Monoclinic CsTiV2O7 from first principles

The starting structure is that of RbCrV2O7 (P2/c), with Rb replaced by Cs, and Cr replaced by Ti.

VASP relaxed the atoms and the lattice in PBE+U, with PBE PAW potentials (O, Ti_pv, V_pv, Cs_sv), a 520 eV cutoff, Gaussian smearing of 0.05 eV, U = 3.25 eV on V d and 3×5×3 k-points along the computed cell's own vectors. r2SCAN was run once at that geometry, with no U, from the same starting spins. The spins are collinear and spin–orbit coupling is left out, so no moment has an orbital part. An atom's moment is the part within a sphere round it, so the atoms' moments needn't add up to the cell's. In a test, such moments on V to Ni lay typically 0.2 to 0.4 μB from measured ordered moments. In a test, a search of spin orders like the one below ended with antiparallel spins for three in four known antiferromagnets, and with parallel ones for seven in eight ferromagnets.

Computing times, on virtual CPUs of a shared server
Method | k-points | Work | Runs | Total CPU time
PBE+U (VASP) | 3×5×3 | 1 cell of 22 atoms, relaxed | 6 | 3.3 h
r2SCAN (VASP) | 3×5×3 | 1 cell of 22 atoms, fixed geometry | 1 | 51 min
A total includes any relaxation, mostly from another method's geometry, and further runs for band edges, spin states, other properties or references, whose cells and meshes can differ.

A machine-learned potential finds that the relaxed structure, once disturbed, distorts and gains about 17 meV per atom or more. In a metal, r2SCAN tends to overstate moments. The PBE+U formation energy is against the pure elements, each relaxed by the same method but with no U on V. It includes the fitted corrections of Wang et al. (2021) that the Materials Project uses: −0.687 eV for each O and −1.700 eV for each V. In a test on known compounds, such values lay typically 0.05 eV per atom from measured enthalpies, and over 0.18 in one case of ten. It doesn't show whether the crystal is stable against other compounds.

The crystal is monoclinic, P2/c (No. 13), with a = 9.014 Å, b = 4.979 Å, c = 7.131 Å, β = 100.4°. These and the sites are of the conventional cell, and the computed one has 22 atoms.

Element | Site | Position | Spin moment in PBE+U (μB) | Spin moment in r2SCAN (μB)
O | 2e | 0, 0.7082, 1/4 | −0.02 | −0.01
O | 4g | 0.1856, 0.3299, 0.4765 | −0.08 | −0.05
O | 4g | 0.1024, 0.1636, 0.1121 | −0.02 | −0.01
O | 4g | 0.3272, 0.1224, 0.8770 | −0.06 | −0.06
Ti | 2c | 0, 1/2, 0 | 0.13 | 0.15
V | 4g | 0.1568, 0.0023, 0.8747 | 0.60 | 0.53
Cs | 2f | 1/2, 0.3791, 1/4 | 0.00 | 0.00

Property | Method and value
Net spin moment of the 22-atom cell | PBE+U gives 2.00 μB, r2SCAN gives 1.99 μB
Formation energy | PBE+U gives −2.642 eV/atom
Volume | PBE+U gives 14.31 Å³ per atom

In PBE+U the state given has parallel spins, and no gap or one of under 0.1 eV. Its spins started with sizes of 0.6 μB on Ti and 3 μB on V. The crystal was first relaxed from a start with parallel spins, and two other patterns of signs were then tried at that geometry. The first state is the one given. The nearest other had antiparallel spins that cancel, and lay 16 meV per atom of V above it. An order that wasn't tried may lie lower. The relaxation kept the symmetry of the atoms and their starting spins. Any distortions of under 0.02 Å were then averaged out.